Relaxed structures: CrMnIrSi

Films of CrMnIrSi with (110) faces were cut to different thicknesses. Each has the bulk's composition, and bare surfaces. The in-plane lattice was held at the bulk's, and all atoms relaxed.

The (110) surface of CrMnIrSi (F-43m), 4.1 Å film, spin-polarized, relaxed in PBEsol:
8
Lattice="5.8032 0 0 0 4.1035 0 0 0 15.0517" pbc="T T F"
Mn 4.509 0 6.07
Si 1.34 0 6.413
Cr 2.781 2.052 6.484
Ir 0.074 2.052 6.769
Ir 2.976 0 8.283
Cr 5.683 0 8.568
Si 4.242 2.052 8.639
Mn 1.607 2.052 8.982

The (110) surface of CrMnIrSi (F-43m), 6.2 Å film, spin-polarized, relaxed in PBEsol (doubtful):
12
Lattice="5.8032 0 0 0 4.1035 0 0 0 17.1034" pbc="T T F"
Si 1.423 0 6.444
Mn 4.428 0 6.387
Cr 2.854 2.052 6.425
Ir 5.802 2.052 6.662
Ir 2.944 0 8.552
Cr 5.767 0 8.552
Mn 1.532 2.052 8.552
Si 4.268 2.052 8.552
Ir 5.802 2.052 10.441
Si 1.423 0 10.659
Mn 4.428 0 10.717
Cr 2.854 2.052 10.679

The (110) surface of CrMnIrSi (F-43m), 8.2 Å film, spin-polarized, relaxed in PBEsol (doubtful):
16
Lattice="5.8032 0 0 0 4.1035 0 0 0 19.1551" pbc="T T F"
Mn 4.303 0 6.334
Si 1.364 0 6.37
Ir 0.042 2.052 6.599
Cr 2.834 2.052 6.563
Cr 0.036 0 8.52
Ir 2.94 0 8.493
Mn 1.484 2.052 8.606
Si 4.406 2.052 8.57
Mn 4.386 0 10.549
Si 1.504 0 10.585
Cr 2.938 2.052 10.635
Ir 0.038 2.052 10.662
Ir 2.944 0 12.556
Cr 5.736 0 12.592
Mn 1.401 2.052 12.821
Si 4.265 2.052 12.785
